KPtS6I (P-31c)

This crystal was derived from KNiS6I (P312; itself made from NaNiO6I by substitution) by replacing Ni by Pt, then rearranging the Pt and I atoms into a pattern of space group P-31c.

How was it computed?
The geometry is from PBEsol (VASP, 450 eV cutoff) under symmetry constraints. Values from the machine-learned potential PET-OMat-S follow a separate relaxation.

Computing times, on virtual CPUs of a shared server
Method | k-points | One run
PBEsol (VASP) | 6×6×2 | 2.3 min on 4 CPUs
PET-OMat-S | n/a | under 1 s on 1 CPU
One run is the wall time to compute the 18-atom cell from scratch, at fixed geometry with those k-points, plus any analysis of its bands, orbitals and charges, which differs between methods.

Spin-orbit coupling is left out of the properties listed below, though the crystal holds I and Pt. The formation energy's elemental references include the I2 molecule and the S8 molecule.

Where are the atoms?
The crystal is trigonal (P-31c). Its primitive cell in extended XYZ format, in Å:
18
Lattice="3.0708 0 5.3188 -6.1417 0 0 0 -14.8107 0" pbc="T T T"
S 0.853 -5.102 1.962
S 0.853 -12.507 1.773
S -1.027 -2.303 5.218
S -1.191 -9.709 5.313
S -0.853 -2.303 1.962
S -0.853 -9.709 1.773
S 1.88 -2.303 3.741
S 2.043 -9.709 3.836
S 1.027 -5.102 5.218
S 1.191 -12.507 5.313
S -1.88 -5.102 3.741
S -2.043 -12.507 3.836
K -3.071 0 1.868
K -3.071 -7.405 1.868
Pt 0 -3.703 3.64
Pt 0 -11.108 0.095
I 0 -11.108 3.64
I 0 -3.703 0.095

What does the calculation predict?
Property | Method and value
Band gap (eV) | PBEsol gives 0.18
Formation energy (eV/atom) | PBEsol gives 0.047, PET-OMat-S gives 0.084
Volume per atom (Å³) | PBEsol gives 26.88, PET-OMat-S gives 28.46
Bulk modulus (GPa) | PET-OMat-S gives 19

The PBEsol gap is so narrow that the bands may be crossed or inverted.

What is known of its stability?
At 0 K, PET-OMat-S finds no imaginary vibration in a supercell of 72 atoms. In PBEsol it is unstable against its elements.